Monoclinic W3GeSi5 from first principles

The starting structure is that of WSi2 (I4/mmm), with 1/6 of the Si replaced by Ge in one ordered arrangement.

Structure relaxed by PBEsol in the program GPAW. Relaxed separately: the machine-learned potential PET-OMAD-S.

Computing times, on virtual CPUs of a shared server
Method | k-points | One run
PBEsol (GPAW) | 11×11×4 | 2 min on 6 CPUs
rSCAN (VASP) | 11×11×4 | not given
PET-OMAD-S | n/a | under 1 s on 1 CPU
One run is the wall time to compute the 9-atom cell from scratch, at fixed geometry with those k-points, plus any analysis of its bands, orbitals and charges, which differs between methods.

The density of states is a broadened average over interpolated bands, and can be 20% or more from the value at the Fermi level itself.

Property | PBEsol | PET-OMAD-S
Formation energy (eV/atom) | −0.362 | −0.365
Volume per atom (Å³) | 13.66 | 13.63
Bulk modulus (GPa) | n/a | 210
Density of states within 0.4 eV of E_F (states/eV per atom) | 0.15 | n/a

It has no band gap in PBEsol, and the states at the Fermi level are mainly W d.

At 0 K, PET-OMAD-S finds no imaginary vibration in a supercell of 36 atoms.

data_W3GeSi5
_symmetry_space_group_name_H-M 'Cm'
_symmetry_Int_Tables_number 8
_cell_length_a 8.519
_cell_length_b 3.223
_cell_length_c 9.676
_cell_angle_alpha 90
_cell_angle_beta 112.23
_cell_angle_gamma 90
loop_
_atom_site_label
_atom_site_fract_x
_atom_site_fract_y
_atom_site_fract_z
Si1 0.3353 0 0.108
Si2 0.3368 0 0.4497
Si3 0.6652 0 0.5556
Si4 0.3337 0 0.7775
Si5 0.6648 0 0.887
Ge1 0.6667 0 0.2228
W1 0.9975 0 0.996
W2 0.0001 0 0.3363
W3 0 0 0.6672